Trigonal Mg2ScVO6 from first principles

Mg2ScVO6 was derived from Mg2InVO6 (R3; itself made from MnGeO3 by substitution) by replacing In by Sc.

The geometry is from PBEsol (VASP, 520 eV cutoff) under symmetry constraints. Single-point runs followed with G0W0@HSE06 (VASP). Values from the machine-learned potential SevenNet-l3i5 follow a separate relaxation.

Computing times, on virtual CPUs of a shared AMD EPYC server
Method | k-points | One run
PBEsol (VASP) | 6×6×6 | 1.8 min on 1 CPU
r2SCAN (VASP) | 6×6×6 | 2.9 min on 2 CPUs
TM (VASP) | 6×6×6 | 17 min on 2 CPUs
DSH (VASP) | 4×4×4 | 15 min on 16 CPUs
HSE06 (VASP) | 3×3×3 | 19 min on 2 CPUs
G0W0@HSE06 (VASP) | 2×2×2 | 11 min on 6 CPUs
evGW0@r2SCAN (VASP) | 2×2×2 | 3.9 min on 6 CPUs
RPA@r2SCAN (VASP) | n/a | 51 min on 16 CPUs
SevenNet-l3i5 | n/a | 1.3 s on 1 CPU
One run is the wall time to compute the 10-atom cell from scratch, at fixed geometry with those k-points, plus any analysis of its bands, orbitals and charges, which differs between methods. One run of DSH (VASP) leaves out the run for its permittivity. Semilocal runs correct the energies, forces and stresses of HSE06 (VASP) for a coarse k-mesh, and a single run's time leaves them out. The RPA's time for a cell covers about twenty starts of its program, on the primitive cell and several k-meshes, which count as one run.

The G0W0@HSE06 gap is rough, as its basis and k-mesh aren't fully converged.

Band gap (eV): PBEsol gives 2.36, G0W0@HSE06 gives 4.60
Formation energy (eV/atom): PBEsol gives −2.881
Volume per atom (Å³): PBEsol gives 10.35, SevenNet-l3i5 gives 10.82
Mean static permittivity: PBEsol gives 19.5
Bulk modulus (GPa): PBEsol gives 149, SevenNet-l3i5 gives 134
Harmonic-mean electron mass (m_e): PBEsol gives 3.255

In PBEsol the gap is nearly direct; the valence edge is mainly O p; the conduction edge is mainly V d. The self-consistent evGW0@r2SCAN in the program VASP gives a band gap of 4.80 eV.

At 0 K, PBEsol finds no imaginary vibration at the zone centre. The RPA's numerical error is about 5 meV per atom in a crystal with a clear gap and 15 in one without, or at times three times that, so it doesn't resolve smaller differences. In RPA@r2SCAN (VASP), at the PBEsol geometry and so with some strain energy, this crystal's formation energy from the elements is −2.981 eV/atom.

{"space_group": "R3 (No. 146, hexagonal axes)", "abc_angstrom": [5.122, 5.122, 13.663], "angles": [90, 90, 120], "sites": [["O", "9b", 0.3833, 0.0387, 0.0871], ["O", "9b", 0.34, 0.2959, 0.2475], ["Mg", "3a", 0, 0, 0.3579], ["Mg", "3a", 0, 0, 0.6467], ["V", "3a", 0, 0, 0.8537], ["Sc", "3a", 0, 0, 0.1379]]}

Mg has 6 O at 1.99 to 2.23 Å; Sc has 6 O at 2.00 to 2.22 Å; V has 6 O at 1.79 to 2.01 Å.